Orthorhombic Ta6Mo2W3Co from first principles

Ta6Mo2W3Co was derived from Ta6Mo5Co (Immm) by replacing 60% of the Mo by W in an ordered pattern.

How was it computed?
The geometry is from r2SCAN (our DFT code, 500 eV cutoff) under symmetry constraints. Values from the hybrid HSE06 (our DFT code) and the machine-learned potential PET-OMat-S follow a separate relaxation.

Computing times, on virtual CPUs of a shared AMD EPYC server
Method | k-points | One run
r2SCAN (our DFT code) | 7×7×7 | 2.6 min on 1 CPU
r2SCAN+rVV10 (our DFT code) | 7×7×7 | 95 s on 1 CPU
mTASK (VASP) | 7×7×7 | not given
HSE06 (our DFT code) | 7×7×7 | 79 s on 16 CPUs
HSE12 (our DFT code) | 7×7×7 | 89 s on 16 CPUs
PET-OMat-S | n/a | under 1 s on 1 CPU
One run is the wall time to compute the 12-atom cell from scratch, at fixed geometry with those k-points, plus any analysis of its bands, orbitals and charges, which differs between methods.

The properties listed below are for a state with no moment on Co. HSE06 tends to make a metal's bands too wide and its moments too large, so a GGA is often nearer to measurement. The density of states is a broadened average over interpolated bands, and can be 20% or more from the value at the Fermi level itself. The k-mesh alone can make changes of about 3% in the density of states, so its trend here is hardly resolved.

Where are the atoms?
The crystal is orthorhombic (Immm). Its primitive cell in extended XYZ format, in Å:
12
Lattice="-4.5254 0 0 0 6.3892 0 2.2627 -3.1946 -6.7814" pbc="T T T"
Co -2.263 3.195 0
W -2.263 0 0
W 0 3.195 -2.233
W -2.263 0 -4.548
Mo -2.263 3.195 -4.523
Mo 0 0 -2.259
Ta 0 1.603 0
Ta 0 4.786 0
Ta -2.263 4.79 -2.253
Ta 0 -1.596 -4.529
Ta -2.263 1.599 -2.253
Ta 0 1.596 -4.529

What is known of its stability?
At 0 K, PBEsol in our DFT code finds no imaginary vibration at the zone centre. Its r2SCAN energy of mixing from Ta6Mo5Co and Ta6W5Co in the Immm structure is +8 meV/atom.

What does the calculation predict?
Property | r2SCAN | HSE06 | PET-OMat-S
Formation energy (eV/atom) | −0.105 | −0.082 | −0.117
Volume per atom (Å³) | 16.34 | 16.29 | 16.60
Bulk modulus (GPa) | 246 | n/a | 226
Density of states within 0.4 eV of E_F (states/eV per atom) | 0.61 | 0.48 | n/a

It has no band gap in r2SCAN. It has none in HSE06 or HSE12 either.